Monoclinic ZnSiSbAs from first principles

This crystal was modelled from ZnSiAs2 (I-42d) by making a 3 + 3 superlattice of As and Sb (110) planes.

HSE06: hybrid DFT (VASP), gave the structure
r2SCAN: meta-GGA DFT (VASP), relaxed for itself
PET-OMat-S: machine-learned potential, relaxed for itself

Computing times, on virtual CPUs of a shared Intel Xeon server
Method | k-points | One run
HSE06 (VASP) | 2×2×2 | not given
r2SCAN (VASP) | 3×3×3 | not given
TASK (GPAW) | 3×3×3 | 78 min on 8 CPUs
TASK (GPAW, second run) | 3×3×3 | 57 min on 8 CPUs
M06-2X (VASP) | 2×2×2 | not given
PET-OMat-S | n/a | under 1 s on 1 CPU
One run is the wall time to compute the 24-atom cell from scratch, at fixed geometry with those k-points, plus any analysis of its bands, orbitals and charges, which differs between methods. Semilocal runs correct the energies, forces and stresses of HSE06 (VASP) for a coarse k-mesh, and a single run's time leaves them out.

Spin-orbit coupling is left out of the properties listed below, though the crystal holds Sb. The HSE06 k-mesh is coarse, which can put its gap about 0.05 eV off.

Monoclinic, C2 (No. 5), with a = 8.277 Å, b = 11.381 Å, c = 13.114 Å, β = 108.2°
Si 4c (0.339, 0.4245, 0.1813), 2b (0, 0.4104, 1/2), 4c (0.325, 0.1596, 0.6532), 2a (0, 0.1730, 0)
Zn 4c (0.156, 0.4277, 0.8183), 2b (0, 0.9076, 1/2), 4c (0.172, 0.1565, 0.3474), 2a (0, 0.6776, 0)
Sb 4c (0.088, 0.7937, 0.1804), 4c (0.090, 0.2900, 0.1750), 4c (0.253, 0.5418, 0.0040)
As 4c (0.242, 0.2901, 0.5040), 4c (0.435, 0.0419, 0.3501), 4c (0.090, 0.0400, 0.6598)

Property | Method and value
Band gap (eV) | HSE06 gives 1.06, r2SCAN gives 0.67
Formation energy (eV/atom) | HSE06 gives −0.134, r2SCAN gives −0.117, PET-OMat-S gives −0.049
Volume per atom (Å³) | HSE06 gives 24.45, r2SCAN gives 24.38, PET-OMat-S gives 25.15
Bulk modulus (GPa) | PET-OMat-S gives 55

In HSE06 the gap is nearly direct in this ordered cell; the valence edge is mainly Sb p. M06-2X typically makes a semiconductor's gap 2.3 eV too wide. The hybrid M06-2X in the program VASP disagrees on the band gap, giving 3.16 eV. LDA in the program GPAW disagrees on the band gap, giving 0.22 eV.

At 0 K, PET-OMat-S finds no imaginary vibration at the zone centre.